Magnetic moments of Eu2Ir3Ga9 (Cmcm)

The starting structure is Materials Project mp-542930.

VASP relaxed the atoms and the lattice in PBE+U, with PBE PAW potentials (Ga_d, Eu, Ir), a 520 eV cutoff, Gaussian smearing of 0.1 eV, U = 6 eV on Eu f and 4×4×3 k-points along the computed cell's own vectors. The spins are collinear and spin–orbit coupling is left out, so no moment has an orbital part. An atom's moment is the part within a sphere round it, so the atoms' moments needn't add up to the cell's. In a test, a search of spin orders like the one below ended with antiparallel spins for three in four known antiferromagnets, and with parallel ones for seven in eight ferromagnets.

Computing times, on virtual CPUs of a shared Intel Xeon server
Method | k-points | Work | Runs | Total CPU time
PBE+U (VASP) | 4×4×3 | 1 cell of 28 atoms, relaxed | 6 | 47 h
A total includes any relaxation, mostly from another method's geometry, and further runs for band edges, spin states, other properties or references, whose cells and meshes can differ.

The PBE+U formation energy is against the pure elements, each relaxed by the same method, and has no fitted corrections. In a test on known compounds, such values lay typically 0.05 eV per atom from measured enthalpies, and over 0.18 in one case of ten. It doesn't show whether the crystal is stable against other compounds.

Net spin moment of the 28-atom cell: PBE+U gives 0.00 μB
Formation energy: PBE+U gives −0.556 eV/atom
Volume: PBE+U gives 17.78 Å³ per atom

In PBE+U the state given has antiparallel spins that cancel, and no gap or one of under 0.1 eV. Its spins started with sizes of 7 μB on Eu. The crystal was first relaxed from a start with parallel spins, and two other patterns of signs were then tried at that geometry. The lower lay 2 meV per atom of Eu below the first state, so it was relaxed in its turn and is the one given. The first had parallel spins, with a net moment of 28.25 μB for this cell. So small a difference leaves the true order open. The relaxation kept the symmetry of the atoms and their starting spins. Any distortions of under 0.02 Å were then averaged out.

The crystal is orthorhombic (Cmcm). Its 28-atom cell in POSCAR format:
Eu2Ir3Ga9
1.0
6.5762 -3.8447 0
6.5762 3.8447 0
0 0 9.8446
Ga Eu Ir
18 4 6
Direct
0.3342 0.6658 0.4447
0.6658 0.3342 0.9447
0.3342 0.6658 0.0553
0.6658 0.3342 0.5553
0.6646 0.0027 0.4252
0.3354 0.9973 0.9252
0.9973 0.3354 0.0748
0.0027 0.6646 0.5748
0.3354 0.9973 0.5748
0.6646 0.0027 0.0748
0.0027 0.6646 0.9252
0.9973 0.3354 0.4252
0.869 0.131 0.25
0.131 0.869 0.75
0.5434 0.664 0.75
0.4566 0.336 0.25
0.336 0.4566 0.75
0.664 0.5434 0.25
0.6701 0.0034 0.75
0.3299 0.9966 0.25
0.9966 0.3299 0.75
0.0034 0.6701 0.25
0 0 0.5
0 0 0
0.67 0.67 0.5
0.33 0.33 0
0.33 0.33 0.5
0.67 0.67 0

Spin moments in μB, in the same order of atoms:
PBE+U: 0.00 0.00 0.00 0.00 0.00 0.00 0.00 0.00 0.00 0.00 0.00 0.00 0.00 0.00 0.00 0.00 0.00 0.00 6.70 6.70 −6.70 −6.70 0.00 0.00 0.00 0.00 0.00 0.00